Relaxed structures: InGa4Al3N8

In InGa4Al3N8, one N atom in 16 (site 3 of 8) was replaced by C or O. All runs used one cell of 32 atoms, in which the atoms and the lattice relaxed.

InGa4Al3N8 (Pm), relaxed in r2SCAN:
{"group": "Pm", "cell": {"a": 5.552, "b": 3.191, "c": 10.371, "beta": 90.0}, "sites": [["Al", "1a", 0.1708, 0, 0.4979], ["Al", "1b", 0.3319, 0.5, 0.2525], ["Al", "1b", 0.3328, 0.5, 0.7514], ["Ga", "1a", 0.172, 0, 0.0032], ["Ga", "1a", 0.8379, 0, 0.2514], ["Ga", "1b", 0.6613, 0.5, 0.0073], ["Ga", "1b", 0.6618, 0.5, 0.4929], ["In", "1a", 0.833, 0, 0.7491], ["N", "1a", 0.1773, 0, 0.3137], ["N", "1a", 0.1924, 0, 0.8136], ["N", "1a", 0.8369, 0, 0.0622], ["N", "1a", 0.84, 0, 0.5433], ["N", "1b", 0.3263, 0.5, 0.5633], ["N", "1b", 0.3301, 0.5, 0.0706], ["N", "1b", 0.6364, 0.5, 0.822], ["N", "1b", 0.6592, 0.5, 0.3056]]}

InGa4Al3N8 (Pm), relaxed in r2SCAN+D3(BJ):
{"group": "Pm", "cell": {"a": 5.535, "b": 3.182, "c": 10.339, "beta": 90.0}, "sites": [["Al", "1a", 0.1709, 0, 0.5021], ["Al", "1b", 0.3319, 0.5, 0.7474], ["Al", "1b", 0.3327, 0.5, 0.2487], ["Ga", "1a", 0.172, 0, 0.9969], ["Ga", "1a", 0.8381, 0, 0.7486], ["Ga", "1b", 0.6613, 0.5, 0.9925], ["Ga", "1b", 0.6616, 0.5, 0.5072], ["In", "1a", 0.833, 0, 0.251], ["N", "1a", 0.1774, 0, 0.6863], ["N", "1a", 0.1925, 0, 0.1864], ["N", "1a", 0.837, 0, 0.9378], ["N", "1a", 0.84, 0, 0.4568], ["N", "1b", 0.3263, 0.5, 0.4367], ["N", "1b", 0.33, 0.5, 0.9293], ["N", "1b", 0.6362, 0.5, 0.1779], ["N", "1b", 0.6592, 0.5, 0.6945]]}

C substituting for N (site 3 of 8) in InGa4Al3N8 (Pm), 1 in 16, relaxed in r2SCAN:
32
Lattice="0 -6.3879 0 5.5477 -3.1939 0.0022 0.004 3.1939 10.458" pbc="T T T"
Ga 1.887 -4.791 0.048
Ga 1.883 -1.597 0.074
N 3.724 -7.985 0.74
N 0.908 -6.385 0.653
N 0.908 -3.197 0.653
C 3.733 -4.791 0.756
Ga 0.893 -3.199 2.634
Al 3.711 -1.597 2.648
Ga 0.893 0.005 2.634
Al 3.708 -4.791 2.7
N 1.874 -4.791 3.225
N 1.887 -1.597 3.195
N 4.569 -6.403 3.317
N 4.569 -3.179 3.317
Ga 1.877 -1.597 5.148
Al 4.6 -6.394 5.22
Ga 1.867 -4.791 5.158
Al 4.6 -3.187 5.22
N 0.89 -3.191 5.688
N 0.89 -0.003 5.688
N 3.731 -4.791 5.889
N 3.733 -1.597 5.906
Al 3.704 -4.791 7.837
In 0.935 -3.199 7.816
In 0.935 0.005 7.816
Al 3.704 -1.597 7.857
N 4.49 -6.377 8.485
N 4.49 -3.205 8.485
N 2.024 -4.791 8.605
N 2.007 -1.597 8.582
Ga 4.6 -3.196 10.455
Ga 4.6 0.002 10.455

C substituting for N (site 3 of 8) in InGa4Al3N8 (Pm), 1 in 16, relaxed in PBEsol:
32
Lattice="0 -6.3899 0 5.5438 -3.1949 0.0011 0.0019 3.1949 10.4652" pbc="T T T"
Ga 1.885 -4.792 0.051
Ga 1.88 -1.597 0.075
N 3.721 -7.987 0.735
N 0.907 -6.387 0.656
N 0.907 -3.198 0.656
C 3.731 -4.792 0.751
Ga 0.892 -3.2 2.636
Al 3.709 -1.597 2.647
Ga 0.892 0.005 2.636
Al 3.707 -4.792 2.698
N 1.87 -4.792 3.227
N 1.883 -1.597 3.198
N 4.568 -6.405 3.318
N 4.568 -3.179 3.318
Al 4.596 -6.397 5.223
Ga 1.866 -4.792 5.161
Al 4.596 -3.188 5.223
Ga 1.876 -1.597 5.152
N 0.893 -3.192 5.694
N 0.893 -0.003 5.694
N 3.727 -4.792 5.891
N 3.728 -1.597 5.91
Al 3.7 -4.792 7.838
In 0.932 -3.2 7.819
In 0.932 0.005 7.819
Al 3.7 -1.597 7.86
N 4.486 -6.378 8.492
N 4.486 -3.206 8.492
N 2.016 -4.792 8.612
N 1.998 -1.597 8.591
Ga 4.594 -3.196 10.461
Ga 4.594 0.001 10.461

C substituting for N (site 3 of 8) in InGa4Al3N8 (Pm), 1 in 16, relaxed in r2SCAN+D3(BJ):
32
Lattice="0 -6.3686 0 5.5308 -3.1843 0.0019 0.0036 3.1843 10.4265" pbc="T T T"
Ga 1.882 -4.776 0.05
Ga 1.877 -1.592 0.076
N 3.713 -7.961 0.737
N 0.905 -6.365 0.651
N 0.905 -3.187 0.651
C 3.722 -4.776 0.754
Ga 0.889 -3.189 2.626
Al 3.699 -1.592 2.64
Ga 0.889 0.005 2.626
Al 3.697 -4.776 2.692
N 1.868 -4.776 3.214
N 1.881 -1.592 3.185
N 4.554 -6.384 3.307
N 4.554 -3.169 3.307
Ga 1.862 -4.776 5.142
Ga 1.872 -1.592 5.132
Al 4.585 -6.375 5.204
Al 4.585 -3.178 5.204
N 0.887 -3.181 5.669
N 0.887 -0.003 5.669
N 3.72 -4.776 5.871
N 3.721 -1.592 5.888
Al 3.693 -4.776 7.812
In 0.933 -3.19 7.792
Al 3.693 -1.592 7.833
In 0.933 0.005 7.792
N 4.476 -6.357 8.459
N 4.476 -3.195 8.459
N 2.018 -4.776 8.58
N 2.001 -1.592 8.558
Ga 4.585 -3.186 10.423
Ga 4.585 0.002 10.423

O substituting for N (site 3 of 8) in InGa4Al3N8 (Pm), 1 in 16, relaxed in r2SCAN:
32
Lattice="0 -6.4003 0 5.5704 -3.2002 -0.0023 -0.0043 3.2002 10.4176" pbc="T T T"
Ga 4.636 -6.448 0.006
Ga 4.636 -3.152 0.006
Ga 1.882 -1.6 0.049
Ga 1.825 -4.8 0.063
N 3.722 -8 0.742
N 0.902 -6.41 0.66
N 0.902 -3.191 0.66
O 3.735 -4.8 0.811
Ga 0.903 -3.195 2.633
Al 3.713 -1.6 2.636
Ga 0.903 -0.005 2.633
Al 3.718 -4.8 2.682
N 1.899 -4.8 3.166
N 1.899 -1.6 3.179
N 4.575 -6.4 3.262
N 4.575 -3.201 3.262
Ga 1.88 -4.8 5.129
Ga 1.882 -1.6 5.133
Al 4.619 -6.403 5.189
Al 4.619 -3.198 5.189
N 0.891 -3.202 5.633
N 0.891 0.002 5.633
N 3.753 -4.8 5.858
N 3.755 -1.6 5.873
Al 3.715 -4.8 7.812
In 0.934 -3.194 7.778
Al 3.72 -1.6 7.828
In 0.934 -0.007 7.778
N 4.496 -3.199 8.485
N 4.496 -0.001 8.485
N 2.024 -4.8 8.55
N 2.038 -1.6 8.588

O substituting for N (site 3 of 8) in InGa4Al3N8 (Pm), 1 in 16, relaxed in PBEsol:
32
Lattice="0 -6.4047 0 5.5671 -3.2023 -0.0038 -0.0071 3.2023 10.4229" pbc="T T T"
Ga 4.633 -6.453 0.003
Ga 4.633 -3.154 0.003
Ga 1.878 -1.601 0.049
Ga 1.821 -4.804 0.062
N 3.719 -8.006 0.738
N 0.901 -6.414 0.662
N 0.901 -3.193 0.662
O 3.732 -4.804 0.804
Ga 0.901 -3.197 2.634
Al 3.712 -1.601 2.637
Ga 0.901 -0.005 2.634
Al 3.716 -4.804 2.682
N 1.893 -4.804 3.17
N 1.894 -1.601 3.182
N 4.575 -6.405 3.263
N 4.575 -3.202 3.263
Ga 1.88 -4.804 5.133
Ga 1.882 -1.601 5.137
Al 4.615 -6.407 5.191
Al 4.615 -3.2 5.191
N 0.893 -3.204 5.64
N 0.893 0.002 5.64
N 3.749 -4.804 5.859
N 3.75 -1.601 5.874
Al 3.711 -4.804 7.811
In 0.93 -3.197 7.781
Al 3.716 -1.601 7.827
In 0.93 -0.006 7.781
N 4.492 -3.202 8.488
N 4.492 -0.001 8.488
N 2.016 -4.804 8.555
N 2.028 -1.601 8.59

O substituting for N (site 3 of 8) in InGa4Al3N8 (Pm), 1 in 16, relaxed in r2SCAN+D3(BJ):
32
Lattice="0 -6.3805 0 5.5535 -3.1902 -0.0026 -0.0049 3.1902 10.3857" pbc="T T T"
Ga 4.621 -6.427 0.005
Ga 4.621 -3.144 0.005
Ga 1.876 -1.595 0.05
Ga 1.82 -4.785 0.065
N 3.711 -7.976 0.74
N 0.898 -6.39 0.659
N 0.898 -3.181 0.659
O 3.725 -4.785 0.809
Ga 0.899 -3.185 2.625
Al 3.702 -1.595 2.628
Ga 0.899 -0.005 2.625
Al 3.707 -4.785 2.674
N 1.893 -4.785 3.155
N 1.893 -1.595 3.169
N 4.56 -6.38 3.252
N 4.56 -3.191 3.252
Ga 1.875 -4.785 5.113
Ga 1.877 -1.595 5.117
Al 4.604 -6.383 5.173
Al 4.604 -3.188 5.173
N 0.888 -3.193 5.614
N 0.888 0.002 5.614
N 3.742 -4.785 5.84
N 3.743 -1.595 5.855
Al 3.704 -4.785 7.786
In 0.931 -3.183 7.753
Al 3.71 -1.595 7.803
In 0.931 -0.007 7.753
N 2.018 -4.785 8.524
N 4.482 -3.189 8.459
N 4.482 -0.001 8.459
N 2.033 -1.595 8.564
